Relaxed structures: ScIn2N3

In ScIn2N3, one Sc atom in 4 was replaced by Mg, Ti or Hf. All runs used one cell of 24 atoms, in which the atoms and the lattice relaxed.

ScIn2N3 (P-3m1), relaxed in r2SCAN+D3(BJ):
{"group": "P-3m1", "cell": {"a": 3.257, "c": 7.879}, "sites": [["In", "2d", "1/3", "2/3", 0.171], ["N", "1a", 0, 0, 0], ["N", "2d", "1/3", "2/3", 0.6572], ["Sc", "1b", 0, 0, 0.5]]}

Mg substituting for Sc in ScIn2N3 (P-3m1), 1 in 4, spin-polarized, relaxed in r2SCAN:
{"group": "P-3m1", "cell": {"a": 6.515, "c": 7.92}, "sites": [["In", "2d", "1/3", "2/3", 0.8287], ["In", "6i", 0.1654, 0.3308, 0.1738], ["Mg", "1b", 0, 0, 0.5], ["N", "1a", 0, 0, 0], ["N", "2d", "1/3", "2/3", 0.3439], ["N", "3e", 0, 0.5, 0], ["N", "6i", 0.1679, 0.3357, 0.6596], ["Sc", "3f", 0, 0.5, 0.5]]}

Mg substituting for Sc in ScIn2N3 (P-3m1), 1 in 4, spin-polarized, relaxed in PBEsol:
{"group": "P-3m1", "cell": {"a": 6.499, "c": 7.888}, "sites": [["In", "2d", "1/3", "2/3", 0.8282], ["In", "6i", 0.1655, 0.3309, 0.1745], ["Mg", "1b", 0, 0, 0.5], ["N", "1a", 0, 0, 0], ["N", "2d", "1/3", "2/3", 0.3456], ["N", "3e", 0, 0.5, 0], ["N", "6i", 0.1681, 0.3361, 0.6584], ["Sc", "3f", 0, 0.5, 0.5]]}

Mg substituting for Sc in ScIn2N3 (P-3m1), 1 in 4, spin-polarized, relaxed in r2SCAN+D3(BJ):
{"group": "P-3m1", "cell": {"a": 6.491, "c": 7.889}, "sites": [["In", "2d", "1/3", "2/3", 0.8287], ["In", "6i", 0.1654, 0.3308, 0.1738], ["Mg", "1b", 0, 0, 0.5], ["N", "1a", 0, 0, 0], ["N", "2d", "1/3", "2/3", 0.3438], ["N", "3e", 0, 0.5, 0], ["N", "6i", 0.1678, 0.3355, 0.6594], ["Sc", "3f", 0, 0.5, 0.5]]}

Ti substituting for Sc in ScIn2N3 (P-3m1), 1 in 4, spin-polarized, relaxed in r2SCAN:
24
Lattice="6.5169 -0.0014 0.0113 -3.2597 5.6431 -0.0113 0.0137 -0.0079 7.9011" pbc="T T T"
N 3.244 0.004 0.02
N 6.503 0.004 0.026
N 1.615 2.826 0.015
N 4.873 2.825 0.02
In -0.019 1.881 1.37
In 3.244 1.885 1.362
In -1.649 4.71 1.366
In 1.616 4.713 1.37
N 4.877 0.942 2.728
N -0.018 3.768 2.716
N 1.586 0.935 2.753
N 3.238 3.796 2.753
Sc 3.251 0 3.971
Ti 6.509 -0.001 3.976
Sc 1.621 2.821 3.965
Sc 4.88 2.821 3.971
N 0.005 1.848 5.177
N 3.261 1.875 5.215
N -1.634 4.701 5.203
N 1.656 4.709 5.177
In 1.627 0.931 6.56
In 4.892 0.934 6.564
In -0.002 3.759 6.568
In 3.262 3.762 6.561

Ti substituting for Sc in ScIn2N3 (P-3m1), 1 in 4, spin-polarized, relaxed in PBEsol:
24
Lattice="6.4816 0 0 -3.2408 5.6132 0 0 -0.0001 7.8923" pbc="T T T"
N 3.227 0.005 0.014
N 6.467 0.005 0.015
N 1.606 2.811 0.015
N 4.847 2.811 0.015
In -0.014 1.874 1.372
In 3.227 1.876 1.367
In -1.636 4.683 1.372
In 1.608 4.683 1.372
N -0.014 3.747 2.732
N 1.57 0.919 2.752
N 4.884 0.919 2.752
N 3.227 3.79 2.752
Sc 3.227 0.005 3.961
Ti 6.467 0.004 3.961
Sc 1.606 2.811 3.961
Sc 4.847 2.811 3.961
N -0.014 1.834 5.17
N 3.227 1.876 5.19
N -1.672 4.704 5.169
N 1.643 4.704 5.169
In 1.605 0.939 6.549
In 4.849 0.939 6.549
In 3.227 3.749 6.55
In -0.014 3.747 6.554

Ti substituting for Sc in ScIn2N3 (P-3m1), 1 in 4, spin-polarized, relaxed in r2SCAN+D3(BJ):
24
Lattice="6.4918 -0.0013 0.0109 -3.247 5.6214 -0.0109 0.0133 -0.0077 7.868" pbc="T T T"
N 3.232 0.005 0.02
N 6.478 0.005 0.025
N 1.609 2.816 0.015
N 4.855 2.815 0.02
In -0.019 1.874 1.364
In 3.232 1.879 1.358
In -1.642 4.692 1.36
In 1.61 4.695 1.364
N 1.581 0.931 2.741
N 4.858 0.938 2.716
N -0.018 3.753 2.703
N 3.226 3.779 2.741
Sc 1.614 2.81 3.949
Sc 3.238 0 3.954
Ti 6.483 -0.002 3.96
Sc 4.861 2.809 3.954
N 0.004 1.842 5.156
N 3.247 1.868 5.194
N -1.629 4.683 5.181
N 1.648 4.69 5.156
In 1.621 0.928 6.533
In 4.873 0.931 6.537
In -0.001 3.746 6.539
In 3.249 3.749 6.533

Hf substituting for Sc in ScIn2N3 (P-3m1), 1 in 4, relaxed in r2SCAN:
{"group": "P-3m1", "cell": {"a": 6.54, "c": 7.987}, "sites": [["Hf", "1b", 0, 0, 0.5], ["In", "2d", "1/3", "2/3", 0.8292], ["In", "6i", 0.1678, 0.3357, 0.1686], ["N", "1a", 0, 0, 0], ["N", "2d", "1/3", "2/3", 0.3411], ["N", "3e", 0, 0.5, 0], ["N", "6i", 0.1643, 0.3285, 0.6558], ["Sc", "3f", 0, 0.5, 0.5]]}

Hf substituting for Sc in ScIn2N3 (P-3m1), 1 in 4, relaxed in PBEsol:
{"group": "P-3m1", "cell": {"a": 6.519, "c": 7.956}, "sites": [["Hf", "1b", 0, 0, 0.5], ["In", "2d", "1/3", "2/3", 0.8284], ["In", "6i", 0.1678, 0.3356, 0.1693], ["N", "1a", 0, 0, 0], ["N", "2d", "1/3", "2/3", 0.3429], ["N", "3e", 0, 0.5, 0], ["N", "6i", 0.1645, 0.3289, 0.6546], ["Sc", "3f", 0, 0.5, 0.5]]}

Hf substituting for Sc in ScIn2N3 (P-3m1), 1 in 4, relaxed in r2SCAN+D3(BJ):
{"group": "P-3m1", "cell": {"a": 6.511, "c": 7.952}, "sites": [["Hf", "1b", 0, 0, 0.5], ["In", "2d", "1/3", "2/3", 0.8286], ["In", "6i", 0.1678, 0.3356, 0.1688], ["N", "1a", 0, 0, 0], ["N", "2d", "1/3", "2/3", 0.3408], ["N", "3e", 0, 0.5, 0], ["N", "6i", 0.1644, 0.3288, 0.657], ["Sc", "3f", 0, 0.5, 0.5]]}
